Crystal record: LaRh3In4 (Im-3m)

LaRh3In4 was built from RhIn (Pm-3m) by replacing 25% of the Rh by La in an ordered pattern.

Structure relaxed by r2SCAN in our DFT code. Also run on that structure: the hybrid HSE06 (our DFT code) and RPA@r2SCAN (VASP). Relaxed separately: PBEsol (our DFT code).

Computing times, on virtual CPUs of a shared AMD EPYC server
Method | k-points | One run
r2SCAN (our DFT code) | 8×8×8 | 36 s on 1 CPU
r2SCAN (GPAW) | 8×8×8 | not given
PBEsol (our DFT code) | 8×8×8 | 21 s on 1 CPU
LAK (VASP) | 8×8×8 | not given
HSE06 (our DFT code) | 7×7×7 | 76 s on 8 CPUs
HISS (our DFT code) | 7×7×7 | 58 s on 8 CPUs
RPA@r2SCAN (VASP) | n/a | not given
PBEsol+DMFT (w2dynamics) | 6×6×6 | not given
One run is the wall time to compute the 8-atom cell from scratch, at fixed geometry with those k-points, plus any analysis of its bands, orbitals and charges, which differs between methods. The RPA's time for a cell covers about twenty starts of its program, on the primitive cell and several k-meshes, which count as one run. DMFT's k-points and times are for primitive cells, which can have fewer atoms, and one run covers its bands and all the iterations of its loop.

A machine-learned potential finds that this structure, once disturbed, distorts and gains at least 406 meV per atom. The RPA's numerical error is about 5 meV per atom in a crystal with a clear gap and 15 in one without, or at times three times that, so it doesn't resolve smaller differences. HSE06 tends to make a metal's bands too wide and its moments too large, so a GGA is often nearer to measurement. The density of states is a broadened average over interpolated bands, and can be 20% or more from the value at the Fermi level itself.

{"space_group": "Im-3m (No. 229)", "abc_angstrom": [6.841, 6.841, 6.841], "angles": [90, 90, 90], "sites": [["La", "2a", 0, 0, 0], ["Rh", "6b", 0, 0, 0.5], ["In", "8c", 0.25, 0.25, 0.25]]}

Method | Formation energy (eV/atom) | Volume per atom (Å³) | Density of states within 0.4 eV of E_F (states/eV per atom)
r2SCAN | 0.018 | 20.01 | 1.09
HSE06 | n/a | n/a | 0.79
PBEsol | 0.061 | 19.47 | 1.16
RPA@r2SCAN | 0.018 | n/a | n/a

It has no band gap in r2SCAN. It has none in HSE06 or HISS either. The machine-learned potential SevenNet-l3i5 disagrees on the formation energy, giving −0.124 eV/atom. LAK in the program VASP disagrees on the volume per atom, giving 21.49 Å³. Dynamical mean-field theory (PBEsol+DMFT in w2dynamics; U = 4.5 eV and J = 0.67 eV on Rh d; no 4f states) describes the paramagnet at 600 K. Such results depend on U and J. The paramagnet is a Fermi liquid. It has a mass enhancement of 1.1 and no large unscreened d moment.

At 0 K, PBEsol finds it unstable against strain.